Relaxed structures: Ti2C

The amount of Ba in Ti2C was varied, by putting it in place of one Ti atom in cells of 48 and 12 atoms. In each cell the atoms and the lattice relaxed.

Ti2C (Fd-3m), relaxed in AM05 (ABINIT):
{"group": "Fd-3m", "origin": 2, "cell": {"a": 8.554}, "sites": [["C", "16c", 0, 0, 0], ["Ti", "32e", 0.0059, 0.0059, 0.2441]]}

Ti2C (Fd-3m), relaxed in r2SCAN+rVV10 (our DFT code):
{"group": "Fd-3m", "origin": 2, "cell": {"a": 8.6}, "sites": [["C", "16c", 0, 0, 0], ["Ti", "32e", 0.0061, 0.0061, 0.2439]]}

Ba substituting for Ti in Ti2C (Fd-3m), 3.12% Ba, relaxed in r2SCAN (our DFT code):
{"group": "R3m", "cell": {"a": 12.307, "c": 14.965}, "sites": [["Ba", "3a", 0, 0, 0.9151], ["C", "3a", 0, 0, 0.6258], ["C", "9b", 0.0877, 0.1754, 0.7873], ["C", "9b", 0.166, 0.083, 0.4579], ["C", "9b", 0.167, 0.334, 0.9565], ["C", "18c", 0.0019, 0.2513, 0.124], ["Ti", "3a", 0, 0, 0.3804], ["Ti", "9b", 0.0786, 0.1572, 0.5387], ["Ti", "9b", 0.0908, 0.1815, 0.0472], ["Ti", "9b", 0.1563, 0.0781, 0.7134], ["Ti", "9b", 0.1677, 0.3355, 0.2023], ["Ti", "9b", 0.1693, 0.3387, 0.7115], ["Ti", "9b", 0.1742, 0.0871, 0.205], ["Ti", "18c", 0.011, 0.26, 0.8697], ["Ti", "18c", 0.0895, 0.4142, 0.0428]]}

Ba substituting for Ti in Ti2C (Fd-3m), 3.12% Ba, relaxed in PBEsol (our DFT code):
{"group": "R3m", "cell": {"a": 12.199, "c": 14.829}, "sites": [["Ba", "3a", 0, 0, 0.9146], ["C", "3a", 0, 0, 0.6259], ["C", "9b", 0.0872, 0.1744, 0.788], ["C", "9b", 0.166, 0.083, 0.458], ["C", "9b", 0.1673, 0.3347, 0.9566], ["C", "18c", 0.0015, 0.2511, 0.1238], ["Ti", "3a", 0, 0, 0.3801], ["Ti", "9b", 0.0789, 0.1577, 0.5391], ["Ti", "9b", 0.0904, 0.1807, 0.0463], ["Ti", "9b", 0.157, 0.0785, 0.7132], ["Ti", "9b", 0.1676, 0.3351, 0.2024], ["Ti", "9b", 0.1689, 0.3378, 0.7113], ["Ti", "9b", 0.1737, 0.0868, 0.2049], ["Ti", "18c", 0.0104, 0.2594, 0.8701], ["Ti", "18c", 0.089, 0.4143, 0.0427]]}

Ba substituting for Ti in Ti2C (Fd-3m), 3.12% Ba, relaxed in r2SCAN+rVV10 (our DFT code):
{"group": "R3m", "cell": {"a": 12.274, "c": 14.926}, "sites": [["Ba", "3a", 0, 0, 0.9155], ["C", "3a", 0, 0, 0.6258], ["C", "9b", 0.0876, 0.1752, 0.7874], ["C", "9b", 0.166, 0.083, 0.4579], ["C", "9b", 0.167, 0.3339, 0.9565], ["C", "18c", 0.0018, 0.2514, 0.124], ["Ti", "3a", 0, 0, 0.3801], ["Ti", "9b", 0.0788, 0.1576, 0.5388], ["Ti", "9b", 0.0905, 0.1811, 0.0471], ["Ti", "9b", 0.1567, 0.0784, 0.7133], ["Ti", "9b", 0.1677, 0.3355, 0.2026], ["Ti", "9b", 0.1693, 0.3385, 0.7112], ["Ti", "9b", 0.1738, 0.0869, 0.205], ["Ti", "18c", 0.0106, 0.2597, 0.8699], ["Ti", "18c", 0.0893, 0.4143, 0.0427]]}

Ba substituting for Ti in Ti2C (Fd-3m), 3.12% Ba, relaxed in HSE06 (our DFT code):
{"group": "R3m", "cell": {"a": 12.24, "c": 14.886}, "sites": [["Ba", "3a", 0, 0, 0.9146], ["C", "3a", 0, 0, 0.6257], ["C", "9b", 0.0878, 0.1755, 0.7878], ["C", "9b", 0.1662, 0.0831, 0.458], ["C", "9b", 0.1671, 0.3341, 0.9565], ["C", "18c", 0.002, 0.2513, 0.1238], ["Ti", "3a", 0, 0, 0.3807], ["Ti", "9b", 0.0784, 0.1568, 0.5386], ["Ti", "9b", 0.0907, 0.1814, 0.0472], ["Ti", "9b", 0.1558, 0.0779, 0.7137], ["Ti", "9b", 0.1676, 0.3353, 0.202], ["Ti", "9b", 0.1692, 0.3384, 0.7118], ["Ti", "9b", 0.1746, 0.0873, 0.2049], ["Ti", "18c", 0.0115, 0.2607, 0.8696], ["Ti", "18c", 0.0898, 0.4141, 0.0428]]}

Ba substituting for Ti in Ti2C (Fd-3m), 12.5% Ba, relaxed in r2SCAN (our DFT code):
{"group": "R3m", "cell": {"a": 6.356, "c": 15.084}, "sites": [["Ba", "3a", 0, 0, 0.9168], ["C", "3a", 0, 0, 0.6201], ["C", "9b", 0.0121, 0.506, 0.1185], ["Ti", "3a", 0, 0, 0.3711], ["Ti", "9b", 0.037, 0.5185, 0.3819], ["Ti", "9b", 0.1816, 0.3633, 0.197]]}

Ba substituting for Ti in Ti2C (Fd-3m), 12.5% Ba, relaxed in PBEsol (our DFT code):
{"group": "R3m", "cell": {"a": 6.295, "c": 14.879}, "sites": [["Ba", "3a", 0, 0, 0.9166], ["C", "3a", 0, 0, 0.6206], ["C", "9b", 0.0111, 0.5055, 0.1187], ["Ti", "3a", 0, 0, 0.3712], ["Ti", "9b", 0.0348, 0.5174, 0.3809], ["Ti", "9b", 0.1808, 0.3616, 0.1977]]}

Ba substituting for Ti in Ti2C (Fd-3m), 12.5% Ba, relaxed in AM05 (ABINIT):
{"group": "R3m", "cell": {"a": 6.318, "c": 14.946}, "sites": [["Ba", "3a", 0, 0, 0.9152], ["C", "3a", 0, 0, 0.6207], ["C", "9b", 0.0125, 0.5062, 0.1185], ["Ti", "3a", 0, 0, 0.3716], ["Ti", "9b", 0.0367, 0.5184, 0.3815], ["Ti", "9b", 0.1812, 0.3624, 0.1975]]}

Ba substituting for Ti in Ti2C (Fd-3m), 12.5% Ba, relaxed in r2SCAN+rVV10 (our DFT code):
{"group": "R3m", "cell": {"a": 6.332, "c": 15.028}, "sites": [["Ba", "3a", 0, 0, 0.9172], ["C", "3a", 0, 0, 0.6202], ["C", "9b", 0.0116, 0.5058, 0.1185], ["Ti", "3a", 0, 0, 0.3707], ["Ti", "9b", 0.0356, 0.5178, 0.3816], ["Ti", "9b", 0.1809, 0.3618, 0.1972]]}

Ba substituting for Ti in Ti2C (Fd-3m), 12.5% Ba, relaxed in HSE06 (our DFT code):
{"group": "R3m", "cell": {"a": 6.32, "c": 15.024}, "sites": [["Ba", "3a", 0, 0, 0.9154], ["C", "3a", 0, 0, 0.6204], ["C", "9b", 0.0121, 0.506, 0.1185], ["Ti", "3a", 0, 0, 0.3712], ["Ti", "9b", 0.0362, 0.5181, 0.382], ["Ti", "9b", 0.1823, 0.3646, 0.1972]]}
